Relaxed structures: BaSnO3

In BaSnO3, a fraction x of the Ba atoms was replaced by Ca. Every composition used one cell of 10 atoms with 2 of these sites, and the atoms and the lattice relaxed.

BaCaSn2O6 (Fm-3m), unstable to distortion according to a learned potential, relaxed in PBEsol (VASP):
{"group": "Fm-3m", "cell": {"a": 8.153}, "sites": [["Ba", "4a", 0, 0, 0], ["Ca", "4b", 0, 0, 0.5], ["O", "24d", 0, 0.25, 0.25], ["Sn", "8c", 0.25, 0.25, 0.25]]}

BaCaSn2O6 (Fm-3m), unstable to distortion according to a learned potential, relaxed in r2SCAN (VASP):
{"group": "Fm-3m", "cell": {"a": 8.162}, "sites": [["Ba", "4a", 0, 0, 0], ["Ca", "4b", 0, 0, 0.5], ["O", "24d", 0, 0.25, 0.25], ["Sn", "8c", 0.25, 0.25, 0.25]]}

CaSnO3 (Pm-3m), relaxed in PBEsol (VASP):
{"group": "Pm-3m", "cell": {"a": 4.023}, "sites": [["Ca", "1b", 0.5, 0.5, 0.5], ["O", "3d", 0, 0, 0.5], ["Sn", "1a", 0, 0, 0]]}
